Trigonal InAlPSb from first principles

The starting structure is that of InP (P6_3mc), with 1/2 of the In replaced by Al and 1/2 of the P replaced by Sb in one ordered arrangement.

Structure relaxed by PBE in the program Quantum ESPRESSO. Relaxed separately: the machine-learned potential PET-OMAD-S.

Computing times, on virtual CPUs of a shared server
Method | k-points | One run
PBE (Quantum ESPRESSO) | 10×10×5 | 77 s on 4 CPUs
PET-OMAD-S | n/a | under 1 s on 1 CPU
One run is the wall time to compute the 4-atom cell from scratch, at fixed geometry with those k-points, plus any analysis of its bands, orbitals and charges, which differs between methods.

The density of states is a broadened average over interpolated bands, and can be 20% or more from the value at the Fermi level itself. The orbitals' densities at the program's own Fermi level add up to more than the PBE density of states. Two such values in three are over 10% too low, and some by half. The formation energy's elemental references include orthorhombic P.

Trigonal, P3m1 (No. 156), with a = 4.252 Å, c = 7.131 Å
Al 1a (0, 0, 0.978)
P 1b (1/3, 2/3, 0.890)
In 1b (1/3, 2/3, 0.528)
Sb 1a (0, 0, 0.354)

Property | PBE | PET-OMAD-S
Formation energy (eV/atom) | −0.154 | −0.134
Volume per atom (Å³) | 27.91 | 26.76
Bulk modulus (GPa) | n/a | 56
Density of states at E_F (states/eV per atom) | 0.08 | n/a

It has no band gap in PBE.

At 0 K, PET-OMAD-S finds a vibration that is very soft or unstable.